Computed properties of AgSO3 (P21/m)

The starting structure is that of AgTeO3 (P2_1/m), with Te replaced by S.

PBE+D3(BJ): plane-wave DFT (Quantum ESPRESSO), gave the structure
HSE06@PBE: hybrid DFT (GPAW), at the PBE+D3(BJ) geometry

Computing times, on virtual CPUs of a shared server
Method | k-points | One run
PBE+D3(BJ) (Quantum ESPRESSO) | 4×3×3 | 3.1 min on 8 CPUs
r2SCAN+D4 (VASP) | 4×3×3 | not given
HSE06@PBE (GPAW) | 2×2×2 | not given
One run is the wall time to compute the 20-atom cell from scratch, at fixed geometry with those k-points, plus any analysis of its bands, orbitals and charges, which differs between methods.

A machine-learned potential finds that this structure, once disturbed, distorts and gains at least 345 meV per atom. The formation energy's elemental references include the S8 molecule.

Property | Method and value
Band gap (eV) | PBE+D3(BJ) gives 1.37, HSE06@PBE gives 2.70
Formation energy (eV/atom) | PBE+D3(BJ) gives −0.552
Volume per atom (Å³) | PBE+D3(BJ) gives 12.82

In PBE+D3(BJ) the gap is indirect; the valence edge is mainly O p and Ag d; the conduction edge is mainly O p and S s. The machine-learned potential MACE-MPA-0+D3(BJ) disagrees on the formation energy, giving −0.728 eV/atom.

At 0 K, the machine-learned potential MACE-MPA-0+D3(BJ) finds it unstable, with imaginary vibration at the zone centre (down to 444i cm⁻¹).

The crystal is monoclinic (P21/m). Its primitive cell in POSCAR format:
AgSO3
1.0
5.1491 0 0.191
0 6.6334 0
-1.1659 0 7.4606
O S Ag
12 4 4
Direct
0.2304 0.5534 0.908
0.7704 0.0628 0.7259
0.5872 0.75 0.4429
0.8673 0.75 0.9933
0.2304 0.9466 0.908
0.1327 0.25 0.0067
0.7704 0.4372 0.7259
0.2296 0.9372 0.2741
0.7696 0.0534 0.092
0.7696 0.4466 0.092
0.2296 0.5628 0.2741
0.4128 0.25 0.5571
0.4164 0.75 0.2627
0.5836 0.25 0.7373
0 0 0
0 0.5 0
0 0.5 0.5
0 0 0.5
0.5681 0.25 0.2931
0.4319 0.75 0.7069